CoAgMgSb (Pmn21)

This crystal was built from CoAgAlSb (Pmn21; itself made from NiSi by substitution) by replacing Al by Ga, then replacing Ga by Mg.

Structure relaxed by PBE in a DFT program. Relaxed separately: the machine-learned potential MACE-MPA-0.

Computing times, on virtual CPUs of a shared Intel Xeon (Granite Rapids) server
Method | k-points | One run
PBE | 10×5×7 | 1.8 min on 6 CPUs
MACE-MPA-0 | n/a | under 1 s on 1 CPU
One run is the wall time to compute the 8-atom cell from scratch, at fixed geometry with those k-points, plus any analysis of its bands, orbitals and charges, which differs between methods.

The cell's proportions changed by 45% as it relaxed. The density of states is a broadened average over interpolated bands, and can be 20% or more from the value at the Fermi level itself. The spins were started parallel, and another order may lie lower.

The crystal is orthorhombic (Pmn21). Its primitive cell in JSON:
{"lattice_angstrom": [[4.4672, 0.0, 0.0], [0.0, 5.7358, 0.0], [0.0, 0.0, 5.4512]], "species": ["Mg", "Mg", "Co", "Co", "Ag", "Ag", "Sb", "Sb"], "fractional": [[0.5, 0.6118, 0.6337], [0.0, 0.3882, 0.1337], [0.5, 0.1747, 0.3566], [0.0, 0.8253, 0.8566], [0.0, 0.3446, 0.6386], [0.5, 0.6554, 0.1386], [0.0, 0.9128, 0.3711], [0.5, 0.0872, 0.8711]]}

Property | PBE | MACE-MPA-0
Formation energy (eV/atom) | 0.039 | 0.014
Spin moment per atom (μB) | 0.06 | n/a
Volume per atom (Å³) | 17.46 | 17.53
Density of states at E_F (states/eV per atom) | 0.57 | n/a

It has no band gap in PBE, and the states at the Fermi level are mainly Co d.

At 0 K, MACE-MPA-0 finds a vibration that is very soft or unstable. In PBE it is unstable against its elements.